Relaxed structures: Ta3W

One point defect at a time was put into Ta3W: Ta vacancy; W vacancy; Ta-on-W antisite. The perfect cell has 32 atoms. Its lattice was held, and the atoms relaxed.

Ta3W (R-3m), relaxed in r2SCAN:
{"group": "R-3m", "cell": {"a": 9.215, "c": 2.836}, "sites": [["Ta", "9d", 0, 0.5, 0.5], ["W", "3b", 0, 0, 0.5]]}

Ta3W (R-3m), relaxed in PBEsol:
{"group": "R-3m", "cell": {"a": 9.155, "c": 2.819}, "sites": [["Ta", "9d", 0, 0.5, 0.5], ["W", "3b", 0, 0, 0.5]]}

A neutral Ta vacancy in Ta3W (R-3m), 32-atom cell, relaxed in r2SCAN:
{"group": "C2/m", "cell": {"a": 15.961, "b": 9.215, "c": 9.246, "beta": 125.13}, "sites": [["Ta", "2b", 0, 0.5, 0], ["Ta", "4e", 0.25, 0.25, 0], ["Ta", "4f", 0.25, 0.25, 0.5], ["Ta", "4i", 0.1188, 0, 0.8583], ["Ta", "4i", 0.126, 0.5, 0.381], ["Ta", "4i", 0.2483, 0.5, 0.7516], ["Ta", "8j", 0.0003, 0.2543, 0.2446], ["Ta", "8j", 0.1191, 0.2371, 0.6175], ["Ta", "8j", 0.1275, 0.2465, 0.127], ["W", "2a", 0, 0, 0], ["W", "2d", 0, 0.5, 0.5], ["W", "4i", 0.124, 0, 0.3777], ["W", "4i", 0.126, 0.5, 0.8731], ["W", "4i", 0.2473, 0.5, 0.2487]]}

A neutral Ta vacancy in Ta3W (R-3m), 32-atom cell, relaxed in PBEsol:
{"group": "C2/m", "cell": {"a": 15.857, "b": 9.155, "c": 9.19, "beta": 125.11}, "sites": [["Ta", "2c", 0, 0, 0.5], ["Ta", "4e", 0.25, 0.25, 0], ["Ta", "4f", 0.25, 0.25, 0.5], ["Ta", "4i", 0.1195, 0.5, 0.3601], ["Ta", "4i", 0.1259, 0, 0.8804], ["Ta", "4i", 0.2486, 0, 0.2512], ["Ta", "8j", 0.0003, 0.2469, 0.7459], ["Ta", "8j", 0.1199, 0.262, 0.1184], ["Ta", "8j", 0.1271, 0.2533, 0.6266], ["W", "2a", 0, 0, 0], ["W", "2d", 0, 0.5, 0.5], ["W", "4i", 0.1241, 0.5, 0.8776], ["W", "4i", 0.1259, 0, 0.3728], ["W", "4i", 0.2478, 0, 0.7489]]}

A neutral W vacancy in Ta3W (R-3m), 32-atom cell, relaxed in r2SCAN:
{"group": "R-3m", "cell": {"a": 9.215, "c": 22.684}, "sites": [["Ta", "9d", 0, 0.5, 0.5], ["Ta", "9e", 0, 0.5, 0], ["Ta", "18h", 0.0051, 0.5026, 0.7479], ["Ta", "18h", 0.0053, 0.5027, 0.3764], ["Ta", "18h", 0.0164, 0.5082, 0.1268], ["W", "3a", 0, 0, 0], ["W", "6c", 0, 0, 0.1265], ["W", "6c", 0, 0, 0.2483], ["W", "6c", 0, 0, 0.3752]]}

A neutral W vacancy in Ta3W (R-3m), 32-atom cell, relaxed in PBEsol:
{"group": "R-3m", "cell": {"a": 9.155, "c": 22.555}, "sites": [["Ta", "9d", 0, 0.5, 0.5], ["Ta", "9e", 0, 0.5, 0], ["Ta", "18h", 0.0039, 0.5019, 0.2484], ["Ta", "18h", 0.0045, 0.5023, 0.8762], ["Ta", "18h", 0.0135, 0.5067, 0.6263], ["W", "3b", 0, 0, 0.5], ["W", "6c", 0, 0, 0.1252], ["W", "6c", 0, 0, 0.2512], ["W", "6c", 0, 0, 0.3736]]}

A neutral Ta-on-W antisite in Ta3W (R-3m), 32-atom cell, relaxed in r2SCAN:
{"group": "R-3m", "cell": {"a": 9.215, "c": 22.684}, "sites": [["Ta", "3b", 0, 0, 0.5], ["Ta", "9d", 0, 0.5, 0.5], ["Ta", "9e", 0, 0.5, 0], ["Ta", "18h", 0.0013, 0.5007, 0.6252], ["Ta", "18h", 0.002, 0.501, 0.2496], ["Ta", "18h", 0.0052, 0.5026, 0.8756], ["W", "3a", 0, 0, 0], ["W", "6c", 0, 0, 0.1246], ["W", "6c", 0, 0, 0.2504], ["W", "6c", 0, 0, 0.3739]]}

A neutral Ta-on-W antisite in Ta3W (R-3m), 32-atom cell, relaxed in PBEsol:
{"group": "R-3m", "cell": {"a": 9.155, "c": 22.555}, "sites": [["Ta", "3b", 0, 0, 0.5], ["Ta", "9d", 0, 0.5, 0.5], ["Ta", "9e", 0, 0.5, 0], ["Ta", "18h", 0.001, 0.5005, 0.6252], ["Ta", "18h", 0.0015, 0.5007, 0.2497], ["Ta", "18h", 0.0046, 0.5023, 0.8755], ["W", "3a", 0, 0, 0], ["W", "6c", 0, 0, 0.1246], ["W", "6c", 0, 0, 0.2503], ["W", "6c", 0, 0, 0.374]]}
